Relaxed structures: Ge3Si5

In Ge3Si5, every Si atom was replaced by Sn or Pb. Each began in the structure of Ge3Si5, and the atoms and the lattice relaxed within its symmetry.

Ge3Sn5 (P-43m), relaxed in LDA (GPAW):
{"group": "P-43m", "cell": {"a": 6.156}, "sites": [["Ge", "3d", 0, 0, 0.5], ["Sn", "1b", 0.5, 0.5, 0.5], ["Sn", "4e", 0.2423, 0.2423, 0.7577]]}

Ge3Pb5 (P-43m), relaxed in PBEsol (Quantum ESPRESSO):
{"group": "P-43m", "cell": {"a": 6.468}, "sites": [["Ge", "3d", 0, 0, 0.5], ["Pb", "1b", 0.5, 0.5, 0.5], ["Pb", "4e", 0.2393, 0.2393, 0.7607]]}

Ge3Pb5 (P-43m), relaxed in LDA (GPAW):
{"group": "P-43m", "cell": {"a": 6.386}, "sites": [["Ge", "3d", 0, 0, 0.5], ["Pb", "1b", 0.5, 0.5, 0.5], ["Pb", "4e", 0.2394, 0.2394, 0.7606]]}
